Te2SbAsCl2 (Cm)

This crystal was modelled from TeAsCl (P63mc) by replacing 50% of the As by Bi in an ordered pattern, then replacing Bi by Sb.

Our DFT code relaxed the cell in r2SCAN+D3(BJ), with our DFT code's soft PAW datasets, plane waves to 500 eV, Gaussian smearing of 0.02 eV. A copy was also relaxed with the hybrid HSE06+D3(BJ) (our DFT code) and rVV10 (our DFT code).

Computing times, on virtual CPUs of a shared AMD EPYC server
Method | k-points | One run
r2SCAN+D3(BJ) (our DFT code) | 6×4×6 | 2.4 min on 2 CPUs
rVV10 (our DFT code) | 6×4×6 | 2.4 min on 1 CPU
GLLB-SC (GPAW) | 6×4×6 | not given
OFR2 (VASP) | 6×4×6 | not given
DD-PBE0+SOC (our DFT code) | 4×2×4 | 5.1 min on 8 CPUs
HSE06+D3(BJ) (our DFT code) | 4×3×4 | 2.2 min on 4 CPUs
One run is the wall time to compute the 12-atom cell from scratch, at fixed geometry with those k-points, plus any analysis of its bands, orbitals and charges, which differs between methods. One run of DD-PBE0+SOC (our DFT code) leaves out the run for its permittivity. Semilocal runs correct the energies, forces and stresses of HSE06+D3(BJ) (our DFT code) for a coarse k-mesh, and a single run's time leaves them out.

Spin-orbit coupling is left out of the properties listed below, though the crystal holds Sb and Te. HSE06+D3(BJ) (our DFT code): In tests on layered crystals, this functional made a layer's own lattice about 1% too small, and put the layers about 3% too close. The HSE06+D3(BJ) k-mesh is coarse, which can put its gap about 0.05 eV off. A review of the runs doubts the band gap from DD-PBE0+SOC (our DFT code), as the k-points may have missed a band edge, or a crossing of bands.

The crystal is monoclinic (Cm). Its primitive cell in extended XYZ format, in Å:
12
Lattice="-4.0083 0 0 0 6.9607 0.0105 -2.0042 -3.4989 -12.5981" pbc="T T T"
Cl -2.004 3.463 -10.915
Cl -4.008 -0.052 -10.857
Cl -2.004 3.475 -4.468
Cl -4.008 0.022 -4.702
Sb -2.004 -1.278 -12.426
Sb -4.008 4.719 -6.085
As -2.004 5.78 -0.216
As -2.004 1.186 -6.547
Te -2.004 -1.104 -7.943
Te -4.008 2.309 -8.028
Te -4.008 4.661 -1.695
Te -2.004 1.07 -1.683

Sb has 3 Cl at 2.66 to 2.86 and 3 Te at 2.95 to 3.09 Å.

Property | r2SCAN+D3(BJ) | HSE06+D3(BJ) | rVV10
Band gap (eV) | 0.90 | 1.24 | 0.64
Formation energy (eV/atom) | −0.470 | −0.412 | −0.501
Volume per atom (Å³) | 29.28 | 27.57 | 29.82
Bulk modulus (GPa) | 24 | 30 | 30
Harmonic-mean electron mass (m_e) | 0.249 | 0.220 | 0.209
Harmonic-mean hole mass (m_e) | 0.72 | n/a | 0.58

In r2SCAN+D3(BJ) the gap is nearly direct; the valence edge is mainly Te p and Cl p.

At 0 K, rVV10 finds no imaginary vibration at the zone centre.